Computed properties of MgAgTe2 (Amm2)

The starting structure is a calculated one from the Alexandria database (agm003167887).

The geometry is from PBEsol (our DFT code, 420 eV cutoff) under symmetry constraints. Values from the hybrid HSE06 (our DFT code) follow a separate relaxation.

Computing times, on virtual CPUs of a shared AMD EPYC server
Method | k-points | One run
PBEsol (our DFT code) | 8×9×9 | 57 s on 1 CPU
r2SCAN (our DFT code) | 8×9×9 | 93 s on 1 CPU
HSE06 (our DFT code) | 7×7×7 | 54 s on 4 CPUs
One run is the wall time to compute the 4-atom cell from scratch, at fixed geometry with those k-points, plus any analysis of its bands, orbitals and charges, which differs between methods.

The plasma energy is the unscreened one, from the bands' slopes on the Fermi surface, which was sampled on a fine grid of its own, and not on the k-mesh. It is not the plasmon's energy, which is shifted by transitions between bands. Among metals that have been measured, Drude fits to optical data mostly come within 10% of such values for simple and noble metals. They are up to about 40% lower for transition metals and their compounds, and lower still for strongly correlated ones. The mean over directions is a root mean square. The resistivity is only the part that phonons cause in a perfect, ordered crystal, by the Boltzmann equation with harmonic phonons and no thermal expansion. In tests, half of 74 compounds measured 1.1 to 2 times r2SCAN's value, or 1.2 to 2.1 times PBEsol's, in part from their defects. A quarter measured more, carbides often several times as much, and a few about a third less than was computed. The mean over directions is the inverse of the mean conductivity, and is near a polycrystal's value. HSE06 tends to make a metal's bands too wide and its moments too large, so a GGA is often nearer to measurement.

data_MgAgTe2
_symmetry_space_group_name_H-M 'Amm2'
_symmetry_Int_Tables_number 38
_cell_length_a 5.23
_cell_length_b 5.638
_cell_length_c 6.841
_cell_angle_alpha 90
_cell_angle_beta 90
_cell_angle_gamma 90
loop_
_atom_site_label
_atom_site_fract_x
_atom_site_fract_y
_atom_site_fract_z
Mg1 0.5 0 0.7577
Ag1 0 0 0.0012
Te1 0 0 0.5808
Te2 0.5 0 0.1737

At 0 K, PBEsol finds no imaginary vibration in a supercell of 72 atoms, though the machine-learned potential PET-MAD-S 1.6 finds almost no stiffness against one strain.

Method | Formation energy (eV/atom) | Volume per atom (Å³) | Resistivity from phonons at 300 K (mean over directions), in μΩ cm | Drude plasma energy (mean over directions), in eV
PBEsol | −0.368 | 25.21 | 46.8 | 3.51
HSE06 | −0.454 | 27.45 | n/a | n/a

It has no band gap in PBEsol, and the states at the Fermi level are mainly Te p. It has none in HSE06 either. GAM in the program VASP has no result, as it relaxes the parent to another structure. SOGGA11 in the program VASP has no result, as it relaxes the parent to another structure.